Computed properties of Ti3NbRu4 (P4/mmm)

This crystal was derived from Ti3TaRu4 (P4/mmm; itself made from TiRu by substitution) by replacing Ta by Nb.

How was it computed?
We optimised the atoms and lattice with plane-wave r2SCAN in our DFT code, keeping the symmetry. We then ran the hybrid HSE06 (our DFT code) on the result. For comparison we relaxed it with PBEsol (our DFT code) and the machine-learned potential PET-OMat-S.

Computing times, on virtual CPUs of a shared Intel Xeon server
Method | k-points | One run
r2SCAN (our DFT code) | 11×11×3 | 54 s on 1 CPU
r2SCAN (VASP) | 11×11×3 | not given
PBEsol (our DFT code) | 11×11×3 | 48 s on 1 CPU
r2SCAN+SOC (our DFT code) | 11×11×3 | 84 s on 2 CPUs
HSE06 (our DFT code) | 9×9×3 | 61 s on 4 CPUs
HISS (our DFT code) | 9×9×3 | 64 s on 4 CPUs
PET-OMat-S | n/a | under 1 s on 1 CPU
One run is the wall time to compute the 8-atom cell from scratch, at fixed geometry with those k-points, plus any analysis of its bands, orbitals and charges, which differs between methods.

HSE06 tends to make a metal's bands too wide and its moments too large, so a GGA is often nearer to measurement. The density of states is a broadened average over interpolated bands, and can be 20% or more from the value at the Fermi level itself.

Where are the atoms?
{"space_group": "P4/mmm (No. 123)", "abc_angstrom": [3.083, 3.083, 12.404], "angles": [90, 90, 90], "sites": [["Ti", "2g", 0, 0, 0.2546], ["Ti", "1b", 0, 0, 0.5], ["Ru", "2h", 0.5, 0.5, 0.1318], ["Ru", "2h", 0.5, 0.5, 0.3766], ["Nb", "1a", 0, 0, 0]]}

What does the calculation predict?
Property | r2SCAN | HSE06 | PBEsol | PET-OMat-S
Formation energy (eV/atom) | −0.702 | n/a | −0.618 | −0.607
Volume per atom (Å³) | 14.74 | n/a | 14.45 | 14.97
Bulk modulus (GPa) | n/a | n/a | n/a | 212
Density of states at E_F (states/eV per atom) | 0.43 | 0.25 | 0.49 | n/a
Highest phonon at Γ (cm⁻¹) | n/a | n/a | 357 | 351

It has no band gap in r2SCAN, and the states at the Fermi level are mainly Ru d, Ti d and Nb d. It has none in HSE06 or HISS either.

What is known of its stability?
At 0 K, PBEsol finds no imaginary vibration at the zone centre.